Relaxed structures: ScGaAl2N4

In ScGaAl2N4, every Al atom was replaced by B, Y or In. Each began in the structure of ScGaAl2N4, and the atoms and the lattice relaxed within its symmetry.

ScGaB2N4 (P-42m), relaxed in PBE (SIESTA):
{"group": "P-42m", "cell": {"a": 4.045, "c": 4.5}, "sites": [["B", "2f", 0, 0.5, 0.5], ["Ga", "1a", 0, 0, 0], ["N", "4n", 0.2477, 0.2477, 0.6888], ["Sc", "1d", 0.5, 0.5, 0]]}

ScGaY2N4 (P-42m), relaxed in PBE (SIESTA):
{"group": "P-42m", "cell": {"a": 5.076, "c": 4.905}, "sites": [["Ga", "1a", 0, 0, 0], ["N", "4n", 0.2454, 0.2454, 0.7777], ["Sc", "1d", 0.5, 0.5, 0], ["Y", "2f", 0, 0.5, 0.5]]}

ScGaIn2N4 (P-42m), relaxed in PBEsol (VASP):
{"group": "P-42m", "cell": {"a": 4.858, "c": 4.766}, "sites": [["Ga", "1a", 0, 0, 0], ["In", "2f", 0, 0.5, 0.5], ["N", "4n", 0.2404, 0.2404, 0.7725], ["Sc", "1d", 0.5, 0.5, 0]]}

ScGaIn2N4 (P-42m), relaxed in PBE (SIESTA):
{"group": "P-42m", "cell": {"a": 4.93, "c": 4.863}, "sites": [["Ga", "1a", 0, 0, 0], ["In", "2f", 0, 0.5, 0.5], ["N", "4n", 0.2424, 0.2424, 0.7738], ["Sc", "1d", 0.5, 0.5, 0]]}
